Orthorhombic Zr2Ni2Sn from first principles

This crystal was derived from Zr2Co2Sn (Cmmm) by replacing Co by Ni.

The DFT code relaxed the cell in PBEsol, with the DFT code's soft PAW datasets, plane waves to 420 eV, Gaussian smearing of 0.1 eV. A copy was also relaxed with the hybrid HSE06, the machine-learned potential MACE-MPA-0 and r2SCAN.

Computing times, on virtual CPUs of a shared AMD EPYC server
Method | k-points | One run
PBEsol | 11×11×12 | 62 s on 1 CPU
r2SCAN | 11×11×12 | 57 s on 1 CPU
HSE06 | 9×9×10 | 51 s on 8 CPUs
MACE-MPA-0 | n/a | under 1 s on 1 CPU
PBEsol+DMFT (w2dynamics) | 10×10×10 | not given
One run is the wall time to compute the 5-atom cell from scratch, at fixed geometry with those k-points, plus any analysis of its bands, orbitals and charges, which differs between methods. DMFT's k-points and times are for primitive cells, which can have fewer atoms, and one run covers its bands and all the iterations of its loop.

The properties listed below are for a state with no moment on Ni. HSE06 tends to make a metal's bands too wide and its moments too large, so a GGA is often nearer to measurement. The density of states is a broadened average over interpolated bands, and can be 20% or more from the value at the Fermi level itself.

The crystal is orthorhombic (Cmmm). Its primitive cell in fractional coordinates:
a, b, c = 6.831, 6.831, 3.29 Å; α, β, γ = 90°, 90°, 146.06°
Ni 0.6967 0.3033 0.5
Ni 0.3033 0.6967 0.5
Zr 0.8589 0.1411 0
Zr 0.1411 0.8589 0
Sn 0.5 0.5 0.5

Property | PBEsol | HSE06 | MACE-MPA-0 | r2SCAN
Formation energy (eV/atom) | −0.603 | −0.578 | −0.554 | −0.570
Volume per atom (Å³) | 17.14 | 17.42 | 17.68 | 17.55
Bulk modulus (GPa) | 132 | n/a | 112 | 129
Density of states at E_F (states/eV per atom) | 0.63 | 0.44 | n/a | 0.58
Shear modulus (GPa) | 61 | n/a | 51 | 61
Debye temperature from elasticity (K) | 353 | n/a | 325 | 355
Highest phonon at Γ (cm⁻¹) | 258 | 250 | 230 | 251

It has no band gap in PBEsol, and the states at the Fermi level are mainly Zr d and Ni d. It has none in HSE06 either. Dynamical mean-field theory (PBEsol+DMFT in w2dynamics; U = 8.5 eV and J = 0.93 eV on Ni d) describes the paramagnet at 600 K. Such results depend on U and J. The paramagnet is a Fermi liquid. It has a mass enhancement of 1.1 and no large unscreened d moment.

A sample of this composition has been made, with a cell that fits P42/mnm (Pöttgen et al., 1997).

At 0 K, PBEsol finds no imaginary vibration at the zone centre, though MACE-MPA-0 finds it unstable, with imaginary vibration in a supercell of 80 atoms (down to 46i cm⁻¹).